Relaxed structures: NaNO3

In NaNO3, one Na atom in 8 was replaced by Ca or Hg. All runs used one cell of 40 atoms, in which the atoms and the lattice relaxed.

Ca substituting for Na in NaNO3 (R-3c), 1 in 8, relaxed in PBE (VASP):
{"group": "R-3", "cell": {"a": 10.278, "c": 17.212}, "sites": [["Ca", "3b", 0, 0, 0.5], ["N", "6c", 0, 0, 0.2497], ["N", "18f", 0.0021, 0.5004, 0.2493], ["Na", "3a", 0, 0, 0], ["Na", "9d", 0, 0.5, 0.5], ["Na", "9e", 0, 0.5, 0], ["O", "18f", 0.0003, 0.1239, 0.2498], ["O", "18f", 0.0043, 0.6249, 0.2483], ["O", "18f", 0.039, 0.2058, 0.58], ["O", "18f", 0.0434, 0.8302, 0.0809]]}

Hg substituting for Na in NaNO3 (R-3c), 1 in 8, spin-polarized, relaxed in PBE (VASP):
{"group": "R-3", "cell": {"a": 10.415, "c": 17.384}, "sites": [["Hg", "3b", 0, 0, 0.5], ["N", "6c", 0, 0, 0.2479], ["N", "18f", 0.0072, 0.5033, 0.7465], ["Na", "3a", 0, 0, 0], ["Na", "9d", 0, 0.5, 0.5], ["Na", "9e", 0, 0.5, 0], ["O", "18f", 0.0026, 0.3796, 0.7498], ["O", "18f", 0.0034, 0.1235, 0.2478], ["O", "18f", 0.043, 0.8397, 0.0842], ["O", "18f", 0.0471, 0.2211, 0.5939]]}
